Relaxed structures: In3GaSe3S

In In3GaSe3S, one Ga atom in 4 was replaced by Si, Ge or Pb. All runs used one cell of 32 atoms, in which the atoms and the lattice relaxed.

Si substituting for Ga in In3GaSe3S (P3m1), 1 in 4, spin-polarized, relaxed in r2SCAN+D3(BJ):
{"group": "P3m1", "cell": {"a": 7.854, "c": 16.51}, "sites": [["Ga", "3d", 0.1621, 0.3242, 0.1686], ["In", "1a", 0, 0, 0.6622], ["In", "1a", 0, 0, 0.8313], ["In", "1c", "2/3", "1/3", 0.3229], ["In", "3d", 0, 0.5, 0.662], ["In", "3d", 0.1632, 0.3264, 0.3267], ["In", "3d", 0.5001, 0.0001, 0.8308], ["S", "1c", "2/3", "1/3", 0.5935], ["S", "3d", 0.1667, 0.3333, 0.5934], ["Se", "1a", 0, 0, 0.0987], ["Se", "1a", 0, 0, 0.4109], ["Se", "1c", "2/3", "1/3", 0.9106], ["Se", "3d", 0.1671, 0.3341, 0.911], ["Se", "3d", 0.501, 0.0019, 0.403], ["Se", "3d", 0.5065, 0.0131, 0.1064], ["Si", "1c", "2/3", "1/3", 0.1644]]}

Si substituting for Ga in In3GaSe3S (P3m1), 1 in 4, spin-polarized, relaxed in rVV10:
{"group": "P3m1", "cell": {"a": 8.024, "c": 16.483}, "sites": [["Ga", "3d", 0.1614, 0.3227, 0.1674], ["In", "1a", 0, 0, 0.6602], ["In", "1a", 0, 0, 0.8328], ["In", "1c", "2/3", "1/3", 0.325], ["In", "3d", 0.0003, 0.5002, 0.8319], ["In", "3d", 0.164, 0.328, 0.3294], ["In", "3d", 0.5, 0.0001, 0.6598], ["S", "1c", "2/3", "1/3", 0.5901], ["S", "3d", 0.1666, 0.3333, 0.5902], ["Se", "1a", 0, 0, 0.0942], ["Se", "1a", 0, 0, 0.4141], ["Se", "1c", "2/3", "1/3", 0.913], ["Se", "3d", 0.1671, 0.3342, 0.9142], ["Se", "3d", 0.5015, 0.003, 0.4073], ["Se", "3d", 0.5077, 0.0153, 0.1024], ["Si", "1c", "2/3", "1/3", 0.1628]]}

Ge substituting for Ga in In3GaSe3S (P3m1), 1 in 4, relaxed in r2SCAN+D3(BJ):
{"group": "P3m1", "cell": {"a": 7.868, "c": 16.568}, "sites": [["Ga", "3d", 0.1671, 0.3342, 0.1703], ["Ge", "1c", "2/3", "1/3", 0.1605], ["In", "1a", 0, 0, 0.6616], ["In", "1a", 0, 0, 0.8298], ["In", "1c", "2/3", "1/3", 0.3265], ["In", "3d", 0.0001, 0.5, 0.8305], ["In", "3d", 0.1667, 0.3334, 0.3277], ["In", "3d", 0.5, 0, 0.6621], ["S", "1c", "2/3", "1/3", 0.5941], ["S", "3d", 0.1669, 0.3338, 0.5939], ["Se", "1a", 0, 0, 0.1048], ["Se", "1a", 0, 0, 0.4064], ["Se", "1c", "2/3", "1/3", 0.9099], ["Se", "3d", 0, 0.5, 0.4064], ["Se", "3d", 0.0147, 0.5074, 0.1018], ["Se", "3d", 0.1664, 0.3328, 0.9095]]}

Ge substituting for Ga in In3GaSe3S (P3m1), 1 in 4, relaxed in rVV10:
{"group": "P3m1", "cell": {"a": 8.041, "c": 16.515}, "sites": [["Ga", "3d", 0.1664, 0.3329, 0.1685], ["Ge", "1c", "2/3", "1/3", 0.16], ["In", "1a", 0, 0, 0.6595], ["In", "1a", 0, 0, 0.8314], ["In", "1c", "2/3", "1/3", 0.3304], ["In", "3d", 0, 0.5, 0.6599], ["In", "3d", 0.0004, 0.5002, 0.8318], ["In", "3d", 0.1667, 0.3335, 0.3297], ["S", "1c", "2/3", "1/3", 0.5908], ["S", "3d", 0.1668, 0.3337, 0.5906], ["Se", "1a", 0, 0, 0.1005], ["Se", "1a", 0, 0, 0.4098], ["Se", "1c", "2/3", "1/3", 0.9126], ["Se", "3d", 0.0015, 0.5007, 0.4106], ["Se", "3d", 0.0125, 0.5063, 0.0978], ["Se", "3d", 0.1664, 0.3328, 0.9128]]}

Pb substituting for Ga in In3GaSe3S (P3m1), 1 in 4, relaxed in r2SCAN+D3(BJ):
{"group": "P3m1", "cell": {"a": 7.92, "c": 16.631}, "sites": [["Ga", "3d", 0.1702, 0.3403, 0.1674], ["In", "1a", 0, 0, 0.6615], ["In", "1a", 0, 0, 0.829], ["In", "1c", "2/3", "1/3", 0.3499], ["In", "3d", 0, 0.5, 0.6616], ["In", "3d", 0.0001, 0.5001, 0.8296], ["In", "3d", 0.1683, 0.3366, 0.3256], ["Pb", "1c", "2/3", "1/3", 0.1696], ["S", "1c", "2/3", "1/3", 0.5944], ["S", "3d", 0.1665, 0.3331, 0.5947], ["Se", "1a", 0, 0, 0.1072], ["Se", "1a", 0, 0, 0.4011], ["Se", "1c", "2/3", "1/3", 0.9079], ["Se", "3d", 0.0159, 0.5079, 0.4114], ["Se", "3d", 0.0297, 0.5148, 0.0954], ["Se", "3d", 0.1662, 0.3325, 0.9075]]}

Pb substituting for Ga in In3GaSe3S (P3m1), 1 in 4, relaxed in rVV10:
{"group": "P3m1", "cell": {"a": 8.092, "c": 16.584}, "sites": [["Ga", "3d", 0.1695, 0.339, 0.1658], ["In", "1a", 0, 0, 0.6595], ["In", "1a", 0, 0, 0.8303], ["In", "1c", "2/3", "1/3", 0.3526], ["In", "3d", 0.0002, 0.5001, 0.8311], ["In", "3d", 0.0003, 0.5002, 0.6597], ["In", "3d", 0.1677, 0.3355, 0.3276], ["Pb", "1c", "2/3", "1/3", 0.1679], ["S", "1c", "2/3", "1/3", 0.5916], ["S", "3d", 0.1666, 0.3331, 0.5916], ["Se", "1a", 0, 0, 0.1025], ["Se", "1a", 0, 0, 0.4054], ["Se", "1c", "2/3", "1/3", 0.911], ["Se", "3d", 0.0171, 0.5086, 0.4149], ["Se", "3d", 0.0291, 0.5146, 0.0919], ["Se", "3d", 0.1662, 0.3324, 0.9106]]}
